Relaxed structures: CdZn3S2Te2

In CdZn3S2Te2, every Cd atom was replaced by Mg or Hg. Each began in the structure of CdZn3S2Te2, and the atoms and the lattice relaxed within its symmetry.

CdZn3S2Te2 (R3m), relaxed in rev-vdW-DF2 (VASP):
{"group": "R3m", "cell": {"a": 4.139, "c": 41.329}, "sites": [["Cd", "3a", 0, 0, 0.6275], ["S", "3a", 0, 0, 0.1817], ["S", "3a", 0, 0, 0.4428], ["Te", "3a", 0, 0, 0.6949], ["Te", "3a", 0, 0, 0.9278], ["Zn", "3a", 0, 0, 0.125], ["Zn", "3a", 0, 0, 0.3864], ["Zn", "3a", 0, 0, 0.8638]]}

CdZn3S2Te2 (R3m), relaxed in vdW-DF3-opt1 (Quantum ESPRESSO):
{"group": "R3m", "cell": {"a": 4.107, "c": 41.043}, "sites": [["Cd", "3a", 0, 0, 0.3723], ["S", "3a", 0, 0, 0.5571], ["S", "3a", 0, 0, 0.8183], ["Te", "3a", 0, 0, 0.0724], ["Te", "3a", 0, 0, 0.305], ["Zn", "3a", 0, 0, 0.1364], ["Zn", "3a", 0, 0, 0.6134], ["Zn", "3a", 0, 0, 0.875]]}

CdZn3S2Te2 (R3m), relaxed in LDA (CP2K):
{"group": "R3m", "cell": {"a": 4.064, "c": 40.554}, "sites": [["Cd", "3a", 0, 0, 0.6276], ["S", "3a", 0, 0, 0.1817], ["S", "3a", 0, 0, 0.443], ["Te", "3a", 0, 0, 0.6951], ["Te", "3a", 0, 0, 0.9276], ["Zn", "3a", 0, 0, 0.1249], ["Zn", "3a", 0, 0, 0.3866], ["Zn", "3a", 0, 0, 0.8635]]}

MgZn3S2Te2 (R3m), relaxed in r2SCAN (our DFT code):
{"group": "R3m", "cell": {"a": 4.109, "c": 40.943}, "sites": [["Mg", "3a", 0, 0, 0.3739], ["S", "3a", 0, 0, 0.5573], ["S", "3a", 0, 0, 0.8178], ["Te", "3a", 0, 0, 0.0711], ["Te", "3a", 0, 0, 0.306], ["Zn", "3a", 0, 0, 0.1353], ["Zn", "3a", 0, 0, 0.6139], ["Zn", "3a", 0, 0, 0.8748]]}

MgZn3S2Te2 (R3m), relaxed in PBEsol (our DFT code):
{"group": "R3m", "cell": {"a": 4.073, "c": 40.832}, "sites": [["Mg", "3a", 0, 0, 0.6263], ["S", "3a", 0, 0, 0.1821], ["S", "3a", 0, 0, 0.4429], ["Te", "3a", 0, 0, 0.6942], ["Te", "3a", 0, 0, 0.9283], ["Zn", "3a", 0, 0, 0.1252], ["Zn", "3a", 0, 0, 0.3865], ["Zn", "3a", 0, 0, 0.8644]]}

MgZn3S2Te2 (R3m), relaxed in rev-vdW-DF2 (VASP):
{"group": "R3m", "cell": {"a": 4.12, "c": 41.094}, "sites": [["Mg", "3a", 0, 0, 0.6261], ["S", "3a", 0, 0, 0.1823], ["S", "3a", 0, 0, 0.4428], ["Te", "3a", 0, 0, 0.6938], ["Te", "3a", 0, 0, 0.929], ["Zn", "3a", 0, 0, 0.1252], ["Zn", "3a", 0, 0, 0.3861], ["Zn", "3a", 0, 0, 0.8648]]}

MgZn3S2Te2 (R3m), relaxed in vdW-DF3-opt1 (Quantum ESPRESSO):
{"group": "R3m", "cell": {"a": 4.086, "c": 40.836}, "sites": [["Mg", "3a", 0, 0, 0.3738], ["S", "3a", 0, 0, 0.5571], ["S", "3a", 0, 0, 0.8178], ["Te", "3a", 0, 0, 0.0713], ["Te", "3a", 0, 0, 0.306], ["Zn", "3a", 0, 0, 0.1356], ["Zn", "3a", 0, 0, 0.6136], ["Zn", "3a", 0, 0, 0.8748]]}

MgZn3S2Te2 (R3m), relaxed in LDA (CP2K):
{"group": "R3m", "cell": {"a": 4.048, "c": 40.457}, "sites": [["Mg", "3a", 0, 0, 0.6262], ["S", "3a", 0, 0, 0.1821], ["S", "3a", 0, 0, 0.4431], ["Te", "3a", 0, 0, 0.6945], ["Te", "3a", 0, 0, 0.9282], ["Zn", "3a", 0, 0, 0.1252], ["Zn", "3a", 0, 0, 0.3866], ["Zn", "3a", 0, 0, 0.864]]}

HgZn3S2Te2 (R3m), relaxed in rev-vdW-DF2 (VASP):
{"group": "R3m", "cell": {"a": 4.143, "c": 41.445}, "sites": [["Hg", "3a", 0, 0, 0.6285], ["S", "3a", 0, 0, 0.1815], ["S", "3a", 0, 0, 0.4426], ["Te", "3a", 0, 0, 0.6951], ["Te", "3a", 0, 0, 0.9275], ["Zn", "3a", 0, 0, 0.1249], ["Zn", "3a", 0, 0, 0.3864], ["Zn", "3a", 0, 0, 0.8635]]}

HgZn3S2Te2 (R3m), relaxed in vdW-DF3-opt1 (Quantum ESPRESSO):
{"group": "R3m", "cell": {"a": 4.109, "c": 41.186}, "sites": [["Hg", "3a", 0, 0, 0.3714], ["S", "3a", 0, 0, 0.5572], ["S", "3a", 0, 0, 0.8186], ["Te", "3a", 0, 0, 0.0729], ["Te", "3a", 0, 0, 0.3047], ["Zn", "3a", 0, 0, 0.1368], ["Zn", "3a", 0, 0, 0.6133], ["Zn", "3a", 0, 0, 0.8751]]}

HgZn3S2Te2 (R3m), relaxed in LDA (CP2K):
{"group": "R3m", "cell": {"a": 4.069, "c": 40.63}, "sites": [["Hg", "3a", 0, 0, 0.3716], ["S", "3a", 0, 0, 0.5571], ["S", "3a", 0, 0, 0.8185], ["Te", "3a", 0, 0, 0.0727], ["Te", "3a", 0, 0, 0.3047], ["Zn", "3a", 0, 0, 0.1368], ["Zn", "3a", 0, 0, 0.6134], ["Zn", "3a", 0, 0, 0.8752]]}

MgZn3S2Te2 (R3m), held on the lattice of CdZn3S2Te2, relaxed in rev-vdW-DF2 (VASP):
{"group": "R3m", "cell": {"a": 4.139, "c": 41.329}, "sites": [["Mg", "3a", 0, 0, 0.6261], ["S", "3a", 0, 0, 0.1822], ["S", "3a", 0, 0, 0.4426], ["Te", "3a", 0, 0, 0.6938], ["Te", "3a", 0, 0, 0.929], ["Zn", "3a", 0, 0, 0.1253], ["Zn", "3a", 0, 0, 0.3861], ["Zn", "3a", 0, 0, 0.8649]]}

MgZn3S2Te2 (R3m), held on the lattice of CdZn3S2Te2, relaxed in vdW-DF3-opt1 (Quantum ESPRESSO):
{"group": "R3m", "cell": {"a": 4.106, "c": 41.041}, "sites": [["Mg", "3a", 0, 0, 0.6261], ["S", "3a", 0, 0, 0.1821], ["S", "3a", 0, 0, 0.4428], ["Te", "3a", 0, 0, 0.694], ["Te", "3a", 0, 0, 0.9287], ["Zn", "3a", 0, 0, 0.1252], ["Zn", "3a", 0, 0, 0.3863], ["Zn", "3a", 0, 0, 0.8646]]}

MgZn3S2Te2 (R3m), held on the lattice of CdZn3S2Te2, relaxed in LDA (CP2K):
{"group": "R3m", "cell": {"a": 4.064, "c": 40.555}, "sites": [["Mg", "3a", 0, 0, 0.6261], ["S", "3a", 0, 0, 0.1821], ["S", "3a", 0, 0, 0.4431], ["Te", "3a", 0, 0, 0.6946], ["Te", "3a", 0, 0, 0.9283], ["Zn", "3a", 0, 0, 0.1252], ["Zn", "3a", 0, 0, 0.3866], ["Zn", "3a", 0, 0, 0.8641]]}
